Relaxed structures: Zn4SSeTe2

One point defect at a time was put into Zn4SSeTe2: Zn vacancy (next to 3 S and 1 Te); Te vacancy (site 2 of 2). The perfect cell has 32 atoms. Its lattice was held, and the atoms relaxed.

Zn4SSeTe2 (P3m1), relaxed in PBE (VASP):
{"group": "P3m1", "cell": {"a": 4.167, "c": 13.647}, "sites": [["S", "1b", "1/3", "2/3", 0.1808], ["Se", "1c", "2/3", "1/3", 0.9495], ["Te", "1b", "1/3", "2/3", 0.6932], ["Te", "1c", "2/3", "1/3", 0.4244], ["Zn", "1b", "1/3", "2/3", 0.0075], ["Zn", "1b", "1/3", "2/3", 0.4986], ["Zn", "1c", "2/3", "1/3", 0.2283], ["Zn", "1c", "2/3", "1/3", 0.7678]]}

A neutral Zn vacancy (next to 3 S and 1 Te) in Zn4SSeTe2 (P3m1), 32-atom cell, relaxed in r2SCAN (VASP):
{"group": "P3m1", "cell": {"a": 8.239, "c": 13.497}, "sites": [["S", "1b", "1/3", "2/3", 0.183], ["S", "3d", 0.3424, 0.1712, 0.1825], ["Se", "1a", 0, 0, 0.9546], ["Se", "3d", 0.0008, 0.5004, 0.9497], ["Te", "1a", 0, 0, 0.4065], ["Te", "1b", "1/3", "2/3", 0.6911], ["Te", "3d", 0.3314, 0.1657, 0.6932], ["Te", "3d", 0.5012, 0.0024, 0.4223], ["Zn", "1a", 0, 0, 0.7777], ["Zn", "1b", "1/3", "2/3", 0.0121], ["Zn", "1b", "1/3", "2/3", 0.4968], ["Zn", "3d", 0.0012, 0.5006, 0.7723], ["Zn", "3d", 0.3207, 0.1604, 0.4992], ["Zn", "3d", 0.3362, 0.1681, 0.0146], ["Zn", "3d", 0.5088, 0.0176, 0.216]]}

A neutral Zn vacancy (next to 3 S and 1 Te) in Zn4SSeTe2 (P3m1), 32-atom cell, relaxed in PBE (VASP):
{"group": "P3m1", "cell": {"a": 8.333, "c": 13.647}, "sites": [["S", "1b", "1/3", "2/3", 0.1834], ["S", "3d", 0.3423, 0.1711, 0.1828], ["Se", "1a", 0, 0, 0.9549], ["Se", "3d", 0.0007, 0.5004, 0.9497], ["Te", "1a", 0, 0, 0.4049], ["Te", "1b", "1/3", "2/3", 0.6909], ["Te", "3d", 0.3309, 0.1655, 0.6929], ["Te", "3d", 0.5015, 0.003, 0.4225], ["Zn", "1a", 0, 0, 0.7779], ["Zn", "1b", "1/3", "2/3", 0.0128], ["Zn", "1b", "1/3", "2/3", 0.4964], ["Zn", "3d", 0.0008, 0.5004, 0.772], ["Zn", "3d", 0.3183, 0.1592, 0.4988], ["Zn", "3d", 0.336, 0.168, 0.015], ["Zn", "3d", 0.5094, 0.0189, 0.2165]]}

A neutral Te vacancy (site 2 of 2) in Zn4SSeTe2 (P3m1), 32-atom cell, relaxed in r2SCAN (VASP):
31
Lattice="8.239 0 0 -4.1195 7.1351 0 0 0 13.4974" pbc="T T T"
Zn 4.11 2.352 0.059
Zn -2.089 5.972 0.085
Zn 2.09 5.989 0.093
Zn 0.008 2.311 0.167
S 4.109 2.364 2.424
S -2.079 5.929 2.445
S -0.01 2.388 2.516
S 2.057 5.955 2.452
Zn 2.068 1.162 3.052
Zn 6.144 1.183 3.096
Zn 4.101 4.733 3.069
Zn -0.005 4.793 3.088
Te 2.105 1.098 5.731
Te 4.079 4.727 5.733
Te 6.001 1.174 5.778
Te -0.003 4.817 5.768
Zn -0.043 2.326 6.114
Zn -2.126 5.864 6.822
Zn 2.093 5.94 6.827
Zn 3.987 2.448 6.952
Te -2.186 5.888 9.414
Te 2.104 6.062 9.424
Te 3.92 2.153 9.498
Zn 1.456 1.404 10.232
Zn 7.251 1.281 10.415
Zn 4.02 4.553 10.356
Zn -0.02 5.186 10.538
Se 2.037 1.19 12.8
Se 6.22 1.21 12.781
Se 4.11 4.741 12.825
Se 0.007 4.756 12.892

A neutral Te vacancy (site 2 of 2) in Zn4SSeTe2 (P3m1), 32-atom cell, relaxed in PBE (VASP):
31
Lattice="8.3334 0 0 -4.1667 7.2169 0 0 0 13.6471" pbc="T T T"
Zn 4.158 2.397 0.065
Zn -2.111 6.042 0.091
Zn 2.114 6.066 0.1
Zn 0.006 2.337 0.177
S -0.015 2.415 2.548
S 4.151 2.397 2.453
S -2.108 6 2.473
S 2.076 6.021 2.481
Zn 2.092 1.181 3.097
Zn 6.203 1.195 3.132
Zn -0.013 4.846 3.118
Zn 4.145 4.791 3.101
Te 2.124 1.099 5.796
Te 6.044 1.18 5.836
Te 4.118 4.77 5.798
Te -0.009 4.867 5.823
Zn -0.059 2.341 6.14
Zn -2.158 5.916 6.894
Zn 2.112 6.002 6.895
Zn 4.01 2.473 7.042
Te -2.21 5.954 9.516
Te 2.138 6.149 9.521
Te 3.982 2.165 9.612
Zn 1.519 1.405 10.366
Zn 7.387 1.3 10.548
Zn 4.058 4.6 10.455
Zn -0.007 5.261 10.647
Se 6.291 1.23 12.927
Se 2.065 1.209 12.953
Se 0.008 4.818 13.032
Se 4.156 4.804 12.958
